Relaxed structures: Ba8Sr2Ca

One point defect at a time was put into Ba8Sr2Ca: Sr vacancy; Ba vacancy (next to 7 Ba and 1 Sr). The perfect cell has 33 atoms. Its lattice was held, and the atoms relaxed.

Ba8Sr2Ca (P-1), relaxed in r2SCAN:
{"group": "P-1", "cell": {"a": 7.025, "b": 8.2, "c": 12.162, "alpha": 90.11, "beta": 106.79, "gamma": 90.0}, "sites": [["Ba", "2i", 0.0906, 0.448, 0.1809], ["Ba", "2i", 0.1808, 0.911, 0.3615], ["Ba", "2i", 0.3635, 0.8185, 0.7273], ["Ba", "2i", 0.4553, 0.2661, 0.9103], ["Ca", "1a", 0, 0, 0], ["Sr", "2i", 0.2724, 0.3688, 0.5449]]}

Ba8Sr2Ca (P-1), relaxed in PBEsol:
{"group": "P-1", "cell": {"a": 6.796, "b": 7.92, "c": 11.74, "alpha": 90.03, "beta": 106.82, "gamma": 90.0}, "sites": [["Ba", "2i", 0.0901, 0.554, 0.18], ["Ba", "2i", 0.1794, 0.0891, 0.3593], ["Ba", "2i", 0.3629, 0.1832, 0.7257], ["Ba", "2i", 0.4549, 0.7333, 0.9102], ["Ca", "1a", 0, 0, 0], ["Sr", "2i", 0.2722, 0.6346, 0.5441]]}

A neutral Sr vacancy in Ba8Sr2Ca (P-1), 33-atom cell, relaxed in r2SCAN:
32
Lattice="0.0283 -7.0255 -8.2002 -11.6435 3.5127 -0.0168 0.0283 14.051 -8.2002" pbc="T T T"
Ca -11.527 10.587 -16.335
Ba -4.18 7.115 -15.612
Sr -5.26 3.512 -13.381
Ba -9.204 10.551 -12.782
Ba -2.051 0.025 -11.896
Ba -1.85 6.887 -11.814
Sr -6.23 7.11 -11.34
Sr -6.291 -0.012 -11.186
Ba -10.565 -0.003 -10.416
Ba -10.545 7.03 -10.43
Ba -10.608 14.047 -10.45
Ba -3.324 10.55 -9.927
Ba -3.168 3.446 -9.677
Ba -7.393 3.558 -8.964
Ba -7.332 -3.526 -8.82
Ba -7.482 10.51 -8.822
Ca 0.005 -0.041 -8.154
Ca -11.58 10.537 -8.15
Ba -4.174 7.024 -7.52
Ba -4.258 -0.116 -7.338
Ba -8.623 0.149 -6.777
Ba -8.575 13.935 -6.783
Ba -8.44 7.002 -6.704
Ba -1.086 10.54 -6.107
Ba -1.224 -3.524 -5.997
Ba -1.033 3.519 -6.039
Sr -5.294 3.51 -5.203
Ba -9.484 3.534 -4.48
Ba -9.512 10.509 -4.501
Ba -1.964 0.109 -3.591
Sr -6.32 -0.046 -3.07
Ba -3.123 3.56 -1.62

A neutral Sr vacancy in Ba8Sr2Ca (P-1), 33-atom cell, relaxed in PBEsol:
32
Lattice="0.0174 -6.7957 -7.92 -11.2375 3.3979 -0.0304 0.0174 13.5915 -7.92" pbc="T T T"
Ba -4.028 6.89 -15.081
Sr -5.106 3.396 -12.945
Ba -8.882 10.202 -12.361
Ba -1.99 0.027 -11.479
Ba -1.789 6.669 -11.404
Sr -6.021 6.902 -10.948
Sr -6.086 -0.019 -10.782
Ba -10.212 0 -10.079
Ba -10.199 6.807 -10.101
Ba -10.265 13.576 -10.109
Ba -3.247 10.207 -9.629
Ba -3.085 3.332 -9.356
Ba -7.169 3.452 -8.675
Ba -7.07 -3.417 -8.494
Ba -7.25 10.168 -8.526
Ca -11.144 -3.348 -7.871
Ca 0 -0.034 -7.878
Ca -11.191 10.184 -7.884
Ba -4.014 6.801 -7.279
Ba -4.098 -0.136 -7.085
Ba -8.314 0.133 -6.54
Ba -8.142 6.777 -6.476
Ba -8.265 13.488 -6.547
Ba -1.065 10.191 -5.91
Ba -1.211 -3.398 -5.794
Ba -1.006 3.401 -5.819
Sr -5.12 3.394 -5.07
Ba -9.204 10.168 -4.379
Ba -9.158 3.416 -4.338
Ba -1.891 0.101 -3.453
Sr -6.099 -0.055 -2.957
Ba -3.033 3.439 -1.59

A neutral Ba vacancy (next to 7 Ba and 1 Sr) in Ba8Sr2Ca (P-1), 33-atom cell, relaxed in r2SCAN:
32
Lattice="0.0283 -7.0255 -8.2002 -11.6435 3.5127 -0.0168 0.0283 14.051 -8.2002" pbc="T T T"
Sr -5.32 3.483 -13.226
Sr -5.18 10.52 -13.245
Ba -9.484 10.549 -12.697
Ba -2.068 0.013 -11.913
Ba -2.112 7.148 -11.78
Sr -6.431 6.919 -11.287
Ba -10.601 7.032 -10.458
Ba -10.574 0.007 -10.428
Ba -10.761 14.029 -10.35
Ba -3.115 3.512 -9.681
Ba -7.181 10.57 -8.991
Ba -7.352 -3.528 -8.883
Ba -7.376 3.504 -8.929
Ca -11.604 3.524 -8.26
Ca -11.449 -3.37 -8.155
Ca -11.403 10.384 -8.15
Ba -4.101 7.157 -7.588
Ba -4.142 13.962 -7.518
Ba -4.186 -0.014 -7.441
Ba -8.473 -0.019 -6.76
Ba -8.439 7.062 -6.759
Ba -8.468 14.035 -6.757
Ba -0.987 -3.5 -6.155
Ba -1.133 10.576 -6.2
Ba -1.046 3.463 -6
Sr -5.262 3.567 -5.222
Ba -9.533 3.488 -4.516
Ba -9.527 10.556 -4.502
Ba -2.176 -0.175 -3.524
Sr -6.505 0.15 -3.102
Sr -6.342 6.99 -3.012
Ba -3.189 3.505 -1.522

A neutral Ba vacancy (next to 7 Ba and 1 Sr) in Ba8Sr2Ca (P-1), 33-atom cell, relaxed in PBEsol:
32
Lattice="0.0174 -6.7957 -7.92 -11.2375 3.3979 -0.0304 0.0174 13.5915 -7.92" pbc="T T T"
Sr -5.152 3.365 -12.806
Sr -5.006 10.173 -12.808
Ba -9.164 10.203 -12.284
Ba -2.006 0.019 -11.494
Ba -2.038 6.932 -11.378
Sr -6.213 6.695 -10.886
Ba -10.215 0.006 -10.078
Ba -10.25 6.796 -10.118
Ba -10.409 13.57 -10.02
Ba -3.039 3.414 -9.358
Ba -6.941 10.225 -8.69
Ba -7.125 -3.405 -8.574
Ba -7.161 3.385 -8.641
Ca -11.206 3.411 -7.995
Ca -11.075 -3.273 -7.894
Ca -11.019 10.049 -7.89
Ba -3.945 6.946 -7.339
Ba -4.001 13.503 -7.262
Ba -4.024 -0.023 -7.195
Ba -8.166 -0.015 -6.528
Ba -8.138 6.831 -6.53
Ba -8.18 13.573 -6.533
Ba -0.958 -3.375 -5.958
Ba -1.096 10.234 -5.959
Ba -1.017 3.335 -5.779
Sr -5.101 3.462 -5.092
Ba -9.22 3.369 -4.382
Ba -9.205 10.21 -4.368
Ba -2.099 -0.201 -3.392
Sr -6.273 0.151 -2.979
Sr -6.123 6.762 -2.893
Ba -3.098 3.373 -1.509
